Relaxed structures: K2BrClF2

In K2BrClF2, a fraction x of the Br atoms was replaced by I. Every composition used one cell of 12 atoms with 2 of these sites, and the atoms and the lattice relaxed.

K2BrClF2 (I4mm), relaxed in HSE06 (our DFT code):
{"group": "I4mm", "cell": {"a": 3.841, "c": 19.504}, "sites": [["Br", "2a", 0, 0, 0.6139], ["Cl", "2a", 0, 0, 0.7263], ["F", "2a", 0, 0, 0.4942], ["F", "2a", 0, 0, 0.8677], ["K", "2a", 0, 0, 0.3491], ["K", "2a", 0, 0, 0.9971]]}

K2BrClF2 (I4mm), relaxed in PBEsol (our DFT code):
{"group": "I4mm", "cell": {"a": 3.799, "c": 18.827}, "sites": [["Br", "2a", 0, 0, 0.6137], ["Cl", "2a", 0, 0, 0.7325], ["F", "2a", 0, 0, 0.4912], ["F", "2a", 0, 0, 0.8666], ["K", "2a", 0, 0, 0.3446], ["K", "2a", 0, 0, 0.9998]]}

K2BrClF2 (I4mm), relaxed in r2SCAN (our DFT code):
{"group": "I4mm", "cell": {"a": 3.801, "c": 19.045}, "sites": [["Br", "2a", 0, 0, 0.614], ["Cl", "2a", 0, 0, 0.7311], ["F", "2a", 0, 0, 0.4908], ["F", "2a", 0, 0, 0.8671], ["K", "2a", 0, 0, 0.3462], ["K", "2a", 0, 0, 0.9991]]}

K2BrClF2 (I4mm), relaxed in r2SCAN0 (our DFT code):
{"group": "I4mm", "cell": {"a": 3.776, "c": 19.208}, "sites": [["Br", "2a", 0, 0, 0.6147], ["Cl", "2a", 0, 0, 0.7282], ["F", "2a", 0, 0, 0.4921], ["F", "2a", 0, 0, 0.8669], ["K", "2a", 0, 0, 0.349], ["K", "2a", 0, 0, 0.9974]]}

K2BrClF2 (I4mm), relaxed in LDA (SIESTA):
{"group": "I4mm", "cell": {"a": 3.646, "c": 18.25}, "sites": [["Br", "2a", 0, 0, 0.6135], ["Cl", "2a", 0, 0, 0.7368], ["F", "2a", 0, 0, 0.4871], ["F", "2a", 0, 0, 0.8666], ["K", "2a", 0, 0, 0.0009], ["K", "2a", 0, 0, 0.3436]]}

K4IBrCl2F4 (Amm2), relaxed in PBEsol (our DFT code):
{"group": "Amm2", "cell": {"a": 5.4, "b": 5.411, "c": 19.417}, "sites": [["Br", "2a", 0, 0, 0.6079], ["Cl", "2a", 0, 0, 0.7231], ["Cl", "2b", 0.5, 0, 0.2413], ["F", "2a", 0, 0, 0.4907], ["F", "2a", 0, 0, 0.8636], ["F", "2b", 0.5, 0, 0.3746], ["F", "2b", 0.5, 0, 0.9957], ["I", "2b", 0.5, 0, 0.1172], ["K", "2a", 0, 0, 0.3455], ["K", "2a", 0, 0, 0.9929], ["K", "2b", 0.5, 0, 0.5006], ["K", "2b", 0.5, 0, 0.8437]]}

K4IBrCl2F4 (Amm2), relaxed in r2SCAN0 (our DFT code):
{"group": "Amm2", "cell": {"a": 5.335, "b": 5.335, "c": 20.301}, "sites": [["Br", "2a", 0, 0, 0.5983], ["Cl", "2a", 0, 0, 0.7055], ["Cl", "2b", 0.5, 0, 0.2437], ["F", "2a", 0, 0, 0.4854], ["F", "2a", 0, 0, 0.865], ["F", "2b", 0.5, 0, 0.0098], ["F", "2b", 0.5, 0, 0.3783], ["I", "2b", 0.5, 0, 0.1265], ["K", "2a", 0, 0, 0.351], ["K", "2a", 0, 0, 0.9897], ["K", "2b", 0.5, 0, 0.4991], ["K", "2b", 0.5, 0, 0.8446]]}

K4IBrCl2F4 (Amm2), relaxed in LDA (SIESTA):
{"group": "Amm2", "cell": {"a": 5.194, "b": 5.203, "c": 18.724}, "sites": [["Br", "2a", 0, 0, 0.6094], ["Cl", "2a", 0, 0, 0.7298], ["Cl", "2b", 0.5, 0, 0.2465], ["F", "2a", 0, 0, 0.4865], ["F", "2a", 0, 0, 0.8612], ["F", "2b", 0.5, 0, 0.3742], ["F", "2b", 0.5, 0, 0.9894], ["I", "2b", 0.5, 0, 0.1171], ["K", "2a", 0, 0, 0.3443], ["K", "2a", 0, 0, 0.9929], ["K", "2b", 0.5, 0, 0.5015], ["K", "2b", 0.5, 0, 0.8442]]}

K2IClF2 (I4mm), relaxed in PBEsol (our DFT code):
{"group": "I4mm", "cell": {"a": 3.879, "c": 19.766}, "sites": [["Cl", "2a", 0, 0, 0.7342], ["F", "2a", 0, 0, 0.4933], ["F", "2a", 0, 0, 0.8706], ["I", "2a", 0, 0, 0.612], ["K", "2a", 0, 0, 0.3437], ["K", "2a", 0, 0, 0.9945]]}

K2IClF2 (I4mm), relaxed in r2SCAN0 (our DFT code):
{"group": "I4mm", "cell": {"a": 3.876, "c": 20.027}, "sites": [["Cl", "2a", 0, 0, 0.7305], ["F", "2a", 0, 0, 0.4938], ["F", "2a", 0, 0, 0.8713], ["I", "2a", 0, 0, 0.6118], ["K", "2a", 0, 0, 0.3474], ["K", "2a", 0, 0, 0.9935]]}

K2IClF2 (started in I4mm), relaxed in LDA (SIESTA):
{"group": "Fmm2", "cell": {"a": 5.269, "b": 5.274, "c": 19.085}, "sites": [["Cl", "4a", 0, 0, 0.7404], ["F", "4a", 0, 0, 0.488], ["F", "4a", 0, 0, 0.869], ["I", "4a", 0, 0, 0.6128], ["K", "4a", 0, 0, 0.3438], ["K", "4a", 0, 0, 0.9944]]}
